Relaxed structures: LiHfRhGe

In LiHfRhGe, every Hf atom was replaced by Ti or Zr. Each began in the structure of LiHfRhGe, and the atoms and the lattice relaxed within its symmetry.

LiHfRhGe (F-43m), relaxed in MS1 (VASP):
{"group": "F-43m", "cell": {"a": 6.15}, "sites": [["Ge", "4d", 0.25, 0.25, 0.75], ["Hf", "4c", 0.25, 0.25, 0.25], ["Li", "4a", 0, 0, 0], ["Rh", "4b", 0, 0, 0.5]]}

LiHfRhGe (F-43m), relaxed in revPBE0 (VASP):
{"group": "F-43m", "cell": {"a": 6.189}, "sites": [["Ge", "4d", 0.25, 0.25, 0.75], ["Hf", "4c", 0.25, 0.25, 0.25], ["Li", "4a", 0, 0, 0], ["Rh", "4b", 0, 0, 0.5]]}

LiTiRhGe (F-43m), relaxed in MS1 (VASP):
{"group": "F-43m", "cell": {"a": 6.004}, "sites": [["Ge", "4d", 0.25, 0.25, 0.75], ["Li", "4a", 0, 0, 0], ["Rh", "4b", 0, 0, 0.5], ["Ti", "4c", 0.25, 0.25, 0.25]]}

LiTiRhGe (F-43m), relaxed in revPBE0 (VASP):
{"group": "F-43m", "cell": {"a": 6.015}, "sites": [["Ge", "4d", 0.25, 0.25, 0.75], ["Li", "4a", 0, 0, 0], ["Rh", "4b", 0, 0, 0.5], ["Ti", "4c", 0.25, 0.25, 0.25]]}

LiZrRhGe (F-43m), relaxed in MS1 (VASP):
{"group": "F-43m", "cell": {"a": 6.199}, "sites": [["Ge", "4d", 0.25, 0.25, 0.75], ["Li", "4a", 0, 0, 0], ["Rh", "4b", 0, 0, 0.5], ["Zr", "4c", 0.25, 0.25, 0.25]]}

LiZrRhGe (F-43m), relaxed in revPBE0 (VASP):
{"group": "F-43m", "cell": {"a": 6.224}, "sites": [["Ge", "4d", 0.25, 0.25, 0.75], ["Li", "4a", 0, 0, 0], ["Rh", "4b", 0, 0, 0.5], ["Zr", "4c", 0.25, 0.25, 0.25]]}

LiTiRhGe (F-43m), held on the lattice of LiHfRhGe, relaxed in MS1 (VASP):
{"group": "F-43m", "cell": {"a": 6.15}, "sites": [["Ge", "4d", 0.25, 0.25, 0.75], ["Li", "4a", 0, 0, 0], ["Rh", "4b", 0, 0, 0.5], ["Ti", "4c", 0.25, 0.25, 0.25]]}

LiTiRhGe (F-43m), held on the lattice of LiHfRhGe, relaxed in revPBE0 (VASP):
{"group": "F-43m", "cell": {"a": 6.189}, "sites": [["Ge", "4d", 0.25, 0.25, 0.75], ["Li", "4a", 0, 0, 0], ["Rh", "4b", 0, 0, 0.5], ["Ti", "4c", 0.25, 0.25, 0.25]]}
